Rb2KNF6 (Fm-3m)

Rb2KNF6 was modelled from Cs2NaNF6 (Fm-3m) by replacing Cs by Rb, then replacing Na by K.

How was it computed?
Structure relaxed by HSE06 in our DFT code. Relaxed separately: r2SCAN (our DFT code).

Computing times, on virtual CPUs of a shared AMD EPYC server
Method | k-points | One run
HSE06 (our DFT code) | 5×5×5 | 37 s on 2 CPUs
HSE06 (VASP) | 3×3×3 | not given
r2SCAN (our DFT code) | 5×5×5 | 13 s on 1 CPU
r2SCAN+rVV10 (our DFT code) | 5×5×5 | 16 s on 2 CPUs
SCAN+rVV10 (VASP) | 5×5×5 | not given
DD-r2SCANH (VASP) | 3×3×3 | not given
One run is the wall time to compute the 10-atom cell from scratch, at fixed geometry with those k-points, plus any analysis of its bands, orbitals and charges, which differs between methods. One run of DD-r2SCANH (VASP) leaves out the run for its permittivity. Semilocal runs correct the energies, forces and stresses of HSE06 (VASP) for a coarse k-mesh, and a single run's time leaves them out.

A machine-learned potential finds that this structure, once disturbed, distorts and gains at least 111 meV per atom.

Where are the atoms?
The crystal is cubic (Fm-3m). Its primitive cell in JSON:
{"lattice_angstrom": [[0.0, 4.3234, 4.3234], [4.3234, 0.0, 4.3234], [4.3234, 4.3234, 0.0]], "species": ["N", "F", "F", "F", "F", "F", "F", "K", "Rb", "Rb"], "fractional": [[0.0, 0.0, 0.0], [0.2078, 0.7922, 0.7922], [0.2078, 0.7922, 0.2078], [0.7922, 0.2078, 0.7922], [0.7922, 0.7922, 0.2078], [0.2078, 0.2078, 0.7922], [0.7922, 0.2078, 0.2078], [0.5, 0.5, 0.5], [0.25, 0.25, 0.25], [0.75, 0.75, 0.75]]}

What does the calculation predict?
Band gap (eV): HSE06 gives 4.46, r2SCAN gives 3.39
Formation energy (eV/atom): HSE06 gives −1.452, r2SCAN gives −1.699
Volume per atom (Å³): HSE06 gives 16.16, r2SCAN gives 15.84

In HSE06 the gap is direct. The hybrid DD-r2SCANH in the program VASP disagrees on the band gap, giving 6.63 eV. LDA in the program Quantum ESPRESSO disagrees on the volume per atom, giving 14.61 Å³.

What is known of its stability?
At 0 K, PBEsol in our DFT code finds no imaginary vibration at the zone centre, though the machine-learned potential PET-MAD-S 1.6 finds it unstable, with imaginary vibration at the zone centre (down to 151i cm⁻¹).